Na2NiSnTe4 (I-4)

Na2NiSnTe4 was derived from Na2ZnSnTe4 (I-4) by replacing Zn by Ni.

We optimised the atoms and lattice with plane-wave r2SCAN in our DFT code, keeping the symmetry. For comparison we relaxed it with the hybrid HSE06 (VASP) and PBEsol (our DFT code).

Computing times, on virtual CPUs of a shared AMD EPYC server
Method | k-points | One run
r2SCAN (our DFT code) | 5×5×5 | 88 s on 1 CPU
PBEsol (our DFT code) | 5×5×5 | 50 s on 1 CPU
r2SCAN+rVV10 (our DFT code) | 5×5×5 | 49 s on 1 CPU
HSE06 (VASP) | 3×3×3 | not given
HISS+SOC (our DFT code) | 3×3×3 | 3.8 min on 8 CPUs
One run is the wall time to compute the 8-atom cell from scratch, at fixed geometry with those k-points, plus any analysis of its bands, orbitals and charges, which differs between methods. Semilocal runs correct the energies, forces and stresses of HSE06 (VASP) and HISS+SOC (our DFT code) for a coarse k-mesh, and a single run's time leaves them out.

The cell's proportions changed by 35% as it relaxed. A machine-learned potential finds that this structure, once disturbed, distorts and gains at least 13 meV per atom. The properties listed below are for a state with no moment on Ni. Spin-orbit coupling is left out of the properties listed below, though the crystal holds Te. The HSE06 k-mesh is coarse, which can put its gap about 0.05 eV off.

Method | Band gap (eV) | Formation energy (eV/atom) | Volume per atom (Å³) | Harmonic-mean electron mass (m_e)
r2SCAN | 0.13 | −0.483 | 31.14 | n/a
HSE06 | 0.81 | −0.521 | 30.85 | 0.433
PBEsol | 0.00 | −0.355 | 29.71 | n/a

The r2SCAN gap is so narrow that the bands may be crossed or inverted. GAM in the program VASP disagrees on the volume per atom, giving 34.99 Å³. The hybrid HISS+SOC in our DFT code disagrees on the band gap, giving 1.07 eV.

At 0 K, r2SCAN finds a vibration that is very soft or unstable.

The crystal is tetragonal (I-4). Its primitive cell in JSON:
{"lattice_angstrom": [[-3.7951, 3.7951, 4.3238], [3.7951, -3.7951, 4.3238], [3.7951, 3.7951, -4.3238]], "species": ["Na", "Na", "Ni", "Sn", "Te", "Te", "Te", "Te"], "fractional": [[0.0, 0.0, 0.0], [0.25, 0.75, 0.5], [0.5, 0.5, 0.0], [0.75, 0.25, 0.5], [0.3955, 0.8323, 0.0553], [0.1677, 0.2229, 0.5632], [0.7771, 0.3403, 0.9447], [0.6597, 0.6045, 0.4368]]}